Relaxed structures: Nb2WMo

Films of Nb2WMo with (010) faces were cut to different thicknesses. Each has the bulk's composition, and bare surfaces. Indices refer to the conventional cell of the ordered crystal (Cmm2). The in-plane lattice was held at the bulk's, and all atoms relaxed.

The (010) surface of Nb2WMo (Cmm2), 4.6 Å film, relaxed in PBE (Quantum ESPRESSO):
8
Lattice="3.2254 0 0 0 9.1441 0 0 0 15.2916" pbc="T T F"
Nb 1.613 4.584 6.479
Nb 0 6.837 6.496
W 0 2.327 6.664
Mo 1.613 9.113 6.687
W 1.613 2.327 8.627
Mo 0 9.113 8.605
Nb 0 4.584 8.813
Nb 1.613 6.837 8.796

The (010) surface of Nb2WMo (Cmm2), 6.9 Å film, relaxed in PBE (Quantum ESPRESSO):
12
Lattice="3.2254 0 0 0 9.1441 0 0 0 17.5833" pbc="T T F"
Nb 1.613 4.492 6.479
Nb 0 6.954 6.472
Mo 1.613 0.051 6.603
W 0 2.218 6.622
Mo 0 0.006 8.792
W 1.613 2.261 8.792
Nb 0 4.556 8.792
Nb 1.613 6.896 8.792
Mo 1.613 0.051 10.98
W 0 2.218 10.962
Nb 1.613 4.492 11.105
Nb 0 6.954 11.111

The (010) surface of Nb2WMo (Cmm2), 9.2 Å film, relaxed in PBE (Quantum ESPRESSO):
16
Lattice="3.2254 0 0 0 9.1441 0 0 0 19.8749" pbc="T T F"
Nb 1.613 4.468 6.483
Nb 0 6.976 6.483
Mo 1.613 0.053 6.599
W 0 2.218 6.625
Mo 0 0.027 8.788
W 1.613 2.243 8.797
Nb 0 4.539 8.761
Nb 1.613 6.909 8.762
Mo 1.613 0.027 11.087
W 0 2.243 11.078
Nb 1.613 4.539 11.114
Nb 0 6.909 11.113
W 1.613 2.218 13.25
Mo 0 0.053 13.276
Nb 0 4.468 13.391
Nb 1.613 6.976 13.392
